Relaxed structures: ZrHfO4

The amount of Y in ZrHfO4 was varied, by putting it in place of one Zr atom in cells of 48 and 24 atoms. In each cell the atoms and the lattice relaxed.

Y substituting for Zr in ZrHfO4 (P-4m2), 12.5% Y, relaxed in PBE (Quantum ESPRESSO):
{"group": "I-42m", "cell": {"a": 10.274, "c": 10.507}, "sites": [["Hf", "16j", 0.002, 0.2485, 0.2498], ["O", "8i", 0.1213, 0.1213, 0.351], ["O", "8i", 0.1262, 0.1262, 0.5997], ["O", "8i", 0.1262, 0.1262, 0.8464], ["O", "8i", 0.1327, 0.1327, 0.1089], ["O", "16j", 0.1186, 0.3795, 0.6558], ["O", "16j", 0.1266, 0.3729, 0.4051], ["Y", "2a", 0, 0, 0], ["Zr", "2b", 0, 0, 0.5], ["Zr", "4c", 0, 0.5, 0], ["Zr", "8i", 0.2498, 0.2498, 0.5023]]}

Y substituting for Zr in ZrHfO4 (P-4m2), 25% Y, relaxed in PBE (Quantum ESPRESSO):
{"group": "I-4m2", "cell": {"a": 7.304, "c": 10.494}, "sites": [["Hf", "8g", 0.2482, 0.2482, 0], ["O", "8i", 0, 0.2303, 0.1412], ["O", "8i", 0, 0.2437, 0.6536], ["O", "8i", 0, 0.2525, 0.4048], ["O", "8i", 0, 0.2728, 0.9018], ["Y", "2c", 0, 0.5, 0.25], ["Zr", "2d", 0, 0.5, 0.75], ["Zr", "4e", 0, 0, 0.2511]]}
